Relaxed structures: Rb5Au3O2

Films of Rb5Au3O2 with (100) faces were cut to different thicknesses. Each has the bulk's composition, and bare surfaces. The in-plane lattice was held at the bulk's, and all atoms relaxed.

Rb5Au3O2 (Pbam), relaxed in HSE06:
{"group": "Pbam", "cell": {"a": 7.457, "b": 14.454, "c": 5.748}, "sites": [["Au", "2c", 0, 0.5, 0], ["Au", "4h", 0.1461, 0.855, 0.5], ["O", "4g", 0.1718, 0.6074, 0], ["Rb", "2a", 0, 0, 0], ["Rb", "4g", 0.1138, 0.2641, 0], ["Rb", "4h", 0.171, 0.6028, 0.5]]}

Rb5Au3O2 (Pbam), relaxed in PBEsol:
{"group": "Pbam", "cell": {"a": 7.302, "b": 14.169, "c": 5.636}, "sites": [["Au", "2c", 0, 0.5, 0], ["Au", "4h", 0.1492, 0.8569, 0.5], ["O", "4g", 0.1747, 0.6091, 0], ["Rb", "2a", 0, 0, 0], ["Rb", "4g", 0.1172, 0.2656, 0], ["Rb", "4h", 0.1728, 0.6037, 0.5]]}

Rb5Au3O2 (Pbam), relaxed in r2SCAN:
{"group": "Pbam", "cell": {"a": 7.362, "b": 14.31, "c": 5.684}, "sites": [["Au", "2c", 0, 0.5, 0], ["Au", "4h", 0.1489, 0.8561, 0.5], ["O", "4g", 0.1748, 0.6085, 0], ["Rb", "2a", 0, 0, 0], ["Rb", "4g", 0.1142, 0.2647, 0], ["Rb", "4h", 0.1718, 0.603, 0.5]]}

The (100) surface of Rb5Au3O2 (Pbam), 7.3 Å film, relaxed in HSE06:
20
Lattice="14.455 0 0 0 5.7468 0 0 0 19.2018" pbc="T T F"
Rb 12.79 2.873 5.948
O 13.06 0 6.524
Au 9.264 2.873 6.705
Rb 3.258 0 6.953
Au 0.106 0 7.767
Rb 7.373 0 7.894
Au 5.012 2.873 8.047
Rb 11.023 0 8.249
O 1.686 0 9.07
Rb 1.476 2.873 9.115
O 8.913 0 10.132
Rb 8.703 2.873 10.087
Rb 3.796 0 10.953
Au 12.239 2.873 11.155
Rb 0.145 0 11.307
Au 7.334 0 11.434
Rb 10.485 0 12.248
Au 2.036 2.873 12.497
O 5.832 0 12.678
Rb 5.563 2.873 13.254

The (100) surface of Rb5Au3O2 (Pbam), 7.3 Å film, relaxed in PBEsol:
20
Lattice="14.1693 0 0 0 5.6363 0 0 0 19.2018" pbc="T T F"
Rb 12.467 2.818 5.985
O 12.777 0 6.494
Au 9.065 2.818 6.888
Rb 3.275 0 6.982
Au 0.11 0 7.731
Rb 7.215 0 7.968
Au 4.942 2.818 8.237
Rb 10.819 0 8.33
O 1.684 0 9.038
Rb 1.407 2.818 9.054
Rb 8.491 2.818 10.148
O 8.768 0 10.164
Rb 3.735 0 10.872
Au 12.027 2.818 10.965
Rb 0.131 0 11.234
Au 7.195 0 11.471
Rb 10.36 0 12.22
Au 1.98 2.818 12.313
O 5.693 0 12.707
Rb 5.383 2.818 13.217

The (100) surface of Rb5Au3O2 (Pbam), 7.3 Å film, relaxed in r2SCAN:
20
Lattice="14.3095 0 0 0 5.6836 0 0 0 19.2018" pbc="T T F"
Rb 12.609 2.842 5.958
O 12.909 0 6.472
Au 9.162 2.842 6.836
Rb 3.312 0 6.979
Au 0.106 0 7.717
Rb 7.293 0 7.95
Rb 10.933 0 8.316
Au 4.983 2.842 8.323
O 1.689 0 9.033
Rb 1.396 2.842 9.067
Rb 8.551 2.842 10.134
O 8.844 0 10.169
Rb 3.778 0 10.886
Au 12.138 2.842 10.879
Rb 0.138 0 11.252
Au 7.261 0 11.485
Rb 10.466 0 12.222
Au 2.008 2.842 12.366
O 5.754 0 12.73
Rb 5.454 2.842 13.244

The (100) surface of Rb5Au3O2 (Pbam), 11.0 Å film, relaxed in HSE06:
30
Lattice="14.455 0 0 0 5.7468 0 0 0 22.8526" pbc="T T F"
Rb 12.737 2.873 6.041
O 13.009 0 6.535
Au 9.147 2.873 6.664
Rb 3.167 0 6.87
Au 0.077 0 7.756
Rb 7.307 0 7.79
Rb 10.958 0 8.199
Au 4.931 2.873 8.2
O 1.68 0 9.029
Rb 1.342 2.873 9.134
O 8.713 0 10.082
Rb 8.761 2.873 10.097
Au 12.309 2.873 10.298
Rb 3.808 0 10.676
Rb 0 0 11.426
Au 7.227 0 11.426
Rb 10.647 0 12.176
Au 2.146 2.873 12.554
O 5.742 0 12.77
Rb 5.694 2.873 12.756
Rb 13.113 2.873 13.718
O 12.775 0 13.823
Rb 3.497 0 14.654
Au 9.524 2.873 14.653
Rb 7.148 0 15.063
Au 14.378 0 15.097
Rb 11.288 0 15.983
Au 5.308 2.873 16.189
O 1.445 0 16.317
Rb 1.718 2.873 16.812

The (100) surface of Rb5Au3O2 (Pbam), 11.0 Å film, relaxed in PBEsol:
30
Lattice="14.1693 0 0 0 5.6363 0 0 0 22.8526" pbc="T T F"
Rb 12.427 2.818 6.149
O 12.725 0 6.569
Au 8.957 2.818 6.886
Rb 3.144 0 6.963
Au 0.059 0 7.805
Rb 7.122 0 7.855
Rb 10.724 0 8.305
Au 4.836 2.818 8.414
O 1.654 0 9.082
Rb 1.29 2.818 9.201
O 8.563 0 10.083
Rb 8.618 2.818 10.198
Au 12.093 2.818 10.289
Rb 3.735 0 10.685
Rb 0 0 11.426
Au 7.085 0 11.426
Rb 10.434 0 12.168
Au 2.077 2.818 12.563
Rb 5.552 2.818 12.654
O 5.606 0 12.77
Rb 12.879 2.818 13.652
O 12.515 0 13.771
Au 9.334 2.818 14.438
Rb 3.445 0 14.548
Rb 7.047 0 14.998
Au 14.11 0 15.047
Rb 11.026 0 15.89
Au 5.212 2.818 15.967
O 1.445 0 16.283
Rb 1.742 2.818 16.703

The (100) surface of Rb5Au3O2 (Pbam), 11.0 Å film, relaxed in r2SCAN:
30
Lattice="14.3095 0 0 0 5.6836 0 0 0 22.8526" pbc="T T F"
Rb 12.57 2.842 6.111
O 12.859 0 6.537
Au 9.046 2.842 6.821
Rb 3.188 0 6.946
Au 0.062 0 7.777
Rb 7.192 0 7.828
Rb 10.827 0 8.265
Au 4.895 2.842 8.456
O 1.664 0 9.066
Rb 1.299 2.842 9.19
O 8.642 0 10.075
Rb 8.685 2.842 10.189
Au 12.199 2.842 10.267
Rb 3.764 0 10.706
Rb 0 0 11.426
Au 7.155 0 11.426
Rb 10.546 0 12.147
Au 2.111 2.842 12.586
Rb 5.625 2.842 12.664
O 5.667 0 12.778
Rb 13.01 2.842 13.663
O 12.645 0 13.786
Au 9.415 2.842 14.397
Rb 3.483 0 14.588
Rb 7.117 0 15.025
Au 14.248 0 15.075
Rb 11.122 0 15.906
Au 5.263 2.842 16.032
O 1.451 0 16.316
Rb 1.739 2.842 16.742

The (100) surface of Rb5Au3O2 (Pbam), 14.6 Å film, relaxed in HSE06:
40
Lattice="14.455 0 0 0 5.7468 0 0 0 26.5034" pbc="T T F"
Rb 12.738 2.873 6.013
O 13.019 0 6.503
Au 9.17 2.873 6.687
Rb 3.182 0 6.756
Au 0.106 0 7.697
Rb 7.342 0 7.813
Au 4.939 2.873 8.078
Rb 10.978 0 8.181
O 1.728 0 8.946
Rb 1.389 2.873 9.055
O 8.745 0 10.104
Rb 8.82 2.873 10.153
Au 12.384 2.873 10.259
Rb 3.898 0 10.531
Rb 0.036 0 11.325
Au 7.232 0 11.424
Rb 10.71 0 12.128
Au 2.167 2.873 12.508
O 5.711 0 12.732
Rb 5.8 2.873 12.777
Rb 13.027 2.873 13.726
O 12.938 0 13.771
Au 9.395 2.873 13.995
Rb 3.483 0 14.375
Au 0.004 0 15.08
Rb 7.264 0 15.179
Rb 11.125 0 15.973
Au 5.156 2.873 16.245
O 1.517 0 16.399
Rb 1.592 2.873 16.351
Rb 8.617 2.873 17.449
O 8.956 0 17.558
Rb 3.751 0 18.323
Au 12.167 2.873 18.425
Rb 0.115 0 18.69
Au 7.333 0 18.807
Rb 10.41 0 19.748
Au 1.943 2.873 19.817
O 5.792 0 20.001
Rb 5.51 2.873 20.49

The (100) surface of Rb5Au3O2 (Pbam), 14.6 Å film, relaxed in PBEsol:
40
Lattice="14.1693 0 0 0 5.6363 0 0 0 26.5034" pbc="T T F"
Rb 12.432 2.818 6.169
O 12.738 0 6.585
Rb 3.167 0 6.863
Au 8.984 2.818 6.936
Au 0.1 0 7.784
Rb 7.163 0 7.901
Rb 10.745 0 8.332
Au 4.856 2.818 8.27
O 1.725 0 9.025
Rb 1.36 2.818 9.15
O 8.595 0 10.142
Rb 8.655 2.818 10.265
Au 12.153 2.818 10.282
Rb 3.852 0 10.572
Rb 0.038 0 11.332
Au 7.103 0 11.476
Rb 10.488 0 12.173
Au 2.101 2.818 12.547
O 5.589 0 12.782
Rb 5.682 2.818 12.823
O 12.674 0 13.721
Rb 12.767 2.818 13.68
Au 9.185 2.818 13.957
Rb 3.403 0 14.331
Au 0.019 0 15.027
Rb 7.123 0 15.171
Rb 10.936 0 15.932
Rb 1.57 2.818 16.238
Au 5.068 2.818 16.221
O 1.511 0 16.362
Rb 8.444 2.818 17.354
O 8.81 0 17.478
Rb 3.66 0 18.171
Au 11.94 2.818 18.234
Rb 0.078 0 18.602
Au 7.185 0 18.719
Rb 10.251 0 19.64
Au 1.899 2.818 19.567
O 5.653 0 19.918
Rb 5.347 2.818 20.334

The (100) surface of Rb5Au3O2 (Pbam), 14.6 Å film, relaxed in r2SCAN:
40
Lattice="14.3095 0 0 0 5.6836 0 0 0 26.5034" pbc="T T F"
Rb 12.576 2.842 6.106
O 12.872 0 6.531
Rb 3.213 0 6.836
Au 9.078 2.842 6.85
Au 0.102 0 7.735
Rb 7.236 0 7.858
Rb 10.854 0 8.278
Au 4.916 2.842 8.317
O 1.73 0 8.993
Rb 1.359 2.842 9.124
O 8.675 0 10.116
Rb 8.719 2.842 10.232
Au 12.256 2.842 10.263
Rb 3.871 0 10.58
Rb 0.038 0 11.325
Au 7.171 0 11.454
Rb 10.601 0 12.142
Au 2.129 2.842 12.543
O 5.652 0 12.774
Rb 5.738 2.842 12.793
O 12.807 0 13.73
Rb 12.893 2.842 13.71
Au 9.283 2.842 13.96
Rb 3.446 0 14.361
Au 0.016 0 15.049
Rb 7.193 0 15.178
Rb 11.026 0 15.923
Au 5.101 2.842 16.241
Rb 1.564 2.842 16.272
O 1.521 0 16.388
Rb 8.514 2.842 17.38
O 8.885 0 17.51
Rb 3.699 0 18.225
Au 12.071 2.842 18.186
Rb 0.081 0 18.646
Au 7.256 0 18.768
Rb 10.368 0 19.667
Au 1.923 2.842 19.654
O 5.717 0 19.973
Rb 5.421 2.842 20.397
